Relaxed structures: Ag2ZnSnTe4

A uniaxial stress strained Ag2ZnSnTe4 along [001]. Positive strain is tensile. The atoms and the rest of the lattice relaxed, so that the only stress is the imposed one.

Ag2ZnSnTe4 (I-42m), relaxed in PBEsol (GPAW):
{"group": "I-42m", "cell": {"a": 6.233, "c": 12.774}, "sites": [["Ag", "4d", 0, 0.5, 0.25], ["Sn", "2b", 0, 0, 0.5], ["Te", "8i", 0.2395, 0.2395, 0.8742], ["Zn", "2a", 0, 0, 0]]}

Ag2ZnSnTe4 (I-42m), relaxed in PBE (CP2K):
{"group": "I-42m", "cell": {"a": 6.384, "c": 13.2}, "sites": [["Ag", "4d", 0, 0.5, 0.25], ["Sn", "2b", 0, 0, 0.5], ["Te", "8i", 0.2405, 0.2405, 0.8755], ["Zn", "2a", 0, 0, 0]]}

Ag2ZnSnTe4 (I-42m), -1.5% uniaxial strain along [001], relaxed in PBEsol (GPAW):
{"group": "I-42m", "cell": {"a": 6.274, "c": 12.577}, "sites": [["Ag", "4d", 0, 0.5, 0.25], ["Sn", "2b", 0, 0, 0.5], ["Te", "8i", 0.2397, 0.2397, 0.8739], ["Zn", "2a", 0, 0, 0]]}

Ag2ZnSnTe4 (I-42m), -1.5% uniaxial strain along [001], relaxed in PBE (CP2K):
{"group": "I-42m", "cell": {"a": 6.423, "c": 13.003}, "sites": [["Ag", "4d", 0, 0.5, 0.25], ["Sn", "2b", 0, 0, 0.5], ["Te", "8i", 0.2407, 0.2407, 0.875], ["Zn", "2a", 0, 0, 0]]}

Ag2ZnSnTe4 (I-42m), -3% uniaxial strain along [001], relaxed in PBEsol (GPAW):
{"group": "I-42m", "cell": {"a": 6.314, "c": 12.386}, "sites": [["Ag", "4d", 0, 0.5, 0.25], ["Sn", "2b", 0, 0, 0.5], ["Te", "8i", 0.2398, 0.2398, 0.8735], ["Zn", "2a", 0, 0, 0]]}

Ag2ZnSnTe4 (I-42m), -3% uniaxial strain along [001], relaxed in PBE (CP2K):
{"group": "I-42m", "cell": {"a": 6.463, "c": 12.805}, "sites": [["Ag", "4d", 0, 0.5, 0.25], ["Sn", "2b", 0, 0, 0.5], ["Te", "8i", 0.2408, 0.2408, 0.8746], ["Zn", "2a", 0, 0, 0]]}

Ag2ZnSnTe4 (I-42m), -4.5% uniaxial strain along [001], relaxed in PBEsol (GPAW):
{"group": "I-42m", "cell": {"a": 6.355, "c": 12.194}, "sites": [["Ag", "4d", 0, 0.5, 0.25], ["Sn", "2b", 0, 0, 0.5], ["Te", "8i", 0.24, 0.24, 0.8731], ["Zn", "2a", 0, 0, 0]]}

Ag2ZnSnTe4 (I-42m), -4.5% uniaxial strain along [001], relaxed in PBE (CP2K):
{"group": "I-42m", "cell": {"a": 6.504, "c": 12.607}, "sites": [["Ag", "4d", 0, 0.5, 0.25], ["Sn", "2b", 0, 0, 0.5], ["Te", "8i", 0.2409, 0.2409, 0.8742], ["Zn", "2a", 0, 0, 0]]}

Ag2ZnSnTe4 (I-42m), -4.5% uniaxial strain along [001], other dimensions held, relaxed in PBEsol (GPAW):
{"group": "I-42m", "cell": {"a": 6.235, "c": 12.194}, "sites": [["Ag", "4d", 0, 0.5, 0.25], ["Sn", "2b", 0, 0, 0.5], ["Te", "8i", 0.2389, 0.2389, 0.8734], ["Zn", "2a", 0, 0, 0]]}

Ag2ZnSnTe4 (I-42m), -4.5% uniaxial strain along [001], other dimensions held, relaxed in PBE (CP2K):
{"group": "I-42m", "cell": {"a": 6.384, "c": 12.607}, "sites": [["Ag", "4d", 0, 0.5, 0.25], ["Sn", "2b", 0, 0, 0.5], ["Te", "8i", 0.24, 0.24, 0.8744], ["Zn", "2a", 0, 0, 0]]}
